Crystal record: CoNiTi2O6 (R3)

The starting structure is that of MnNiTi2O6 (R3), with Mn replaced by Co.

VASP relaxed the atoms and the lattice in PBE+U, with PBE PAW potentials (O, Ti_pv, Co, Ni_pv), a 520 eV cutoff, Gaussian smearing of 0.05 eV, U = 3.32 eV on Co d, U = 6.2 eV on Ni d and 5×5×5 k-points along the computed cell's own vectors. r2SCAN was run once at that geometry, with no U, from the same starting spins. The spins are collinear and spin–orbit coupling is left out, so no moment has an orbital part. An atom's moment is the part within a sphere round it, so the atoms' moments needn't add up to the cell's. In a test, such moments on V to Ni lay typically 0.2 to 0.4 μB from measured ordered moments. In a test, a search of spin orders like the one below ended with antiparallel spins for three in four known antiferromagnets, and with parallel ones for seven in eight ferromagnets.

Computing times, on virtual CPUs of a shared server
Method | k-points | Work | Runs | Total CPU time
PBE+U (VASP) | 5×5×5 | 1 cell of 20 atoms, relaxed | 7 | 2.3 h
r2SCAN (VASP) | 5×5×5 | 1 cell of 20 atoms, fixed geometry | 1 | 2.1 h
A total includes any relaxation, mostly from another method's geometry, and further runs for band edges, spin states, other properties or references, whose cells and meshes can differ.

The PBE+U formation energy is against the pure elements, each relaxed by the same method but with no U on Co or Ni. It includes the fitted corrections of Wang et al. (2021) that the Materials Project uses: −0.687 eV for each O, −1.638 eV for each Co and −2.541 eV for each Ni. In a test on known compounds, such values lay typically 0.05 eV per atom from measured enthalpies, and over 0.18 in one case of ten. It doesn't show whether the crystal is stable against other compounds.

The crystal is trigonal (R3). Its 20-atom cell in extended XYZ format, in Å:
20
Lattice="2.5457 4.4092 0 -2.5457 4.4092 0 2.5457 -1.4697 9.3227" pbc="T T T"
O 0.99 1.559 8.119
O 0.701 4.487 8.119
O 3.401 2.773 8.119
O 1.566 2.868 5.887
O 1.825 -0.078 5.887
O 1.701 6.028 5.887
O 0.99 4.498 3.458
O 0.701 7.426 3.458
O 0.855 1.303 3.458
O 1.566 5.807 1.225
O 1.825 2.862 1.225
O -0.845 4.558 1.225
Ti 2.546 4.409 2.007
Ti 0 5.879 2.649
Ti 2.546 1.47 6.668
Ti 0 2.939 7.31
Co 2.546 4.409 9.022
Co 0 2.939 4.36
Ni 2.546 4.409 4.911
Ni 0 2.939 0.25

Spin moments in μB, in the same order of atoms:
PBE+U: 0.04 0.04 0.04 −0.04 −0.04 −0.04 −0.04 −0.04 −0.04 0.04 0.04 0.04 0.05 −0.07 −0.05 0.07 2.70 −2.70 −1.78 1.78
r2SCAN: 0.07 0.07 0.07 −0.06 −0.06 −0.06 −0.07 −0.07 −0.07 0.06 0.06 0.06 0.06 −0.08 −0.06 0.08 2.66 −2.66 −1.67 1.67

Net spin moment of the 20-atom cell: PBE+U gives 0.00 μB, r2SCAN gives 0.00 μB
Formation energy: PBE+U gives −2.621 eV/atom
Volume: PBE+U gives 10.46 Å³ per atom

In PBE+U the state given has antiparallel spins that cancel, and a gap at the computed k-points. Its spins started with sizes of 4 μB on Co and 3 μB on Ni. The cell was doubled to hold this order. The crystal was first relaxed from a start with parallel spins, and two other patterns of signs were then tried at that geometry. The lower lay 3 meV per atom of Co or Ni below the first state, so it was relaxed in its turn and is the one given. The first had parallel spins, with a net moment of 10.00 μB for this cell. So small a difference leaves the true order open. The relaxation kept the symmetry of the atoms and their starting spins. Any distortions of under 0.02 Å were then averaged out.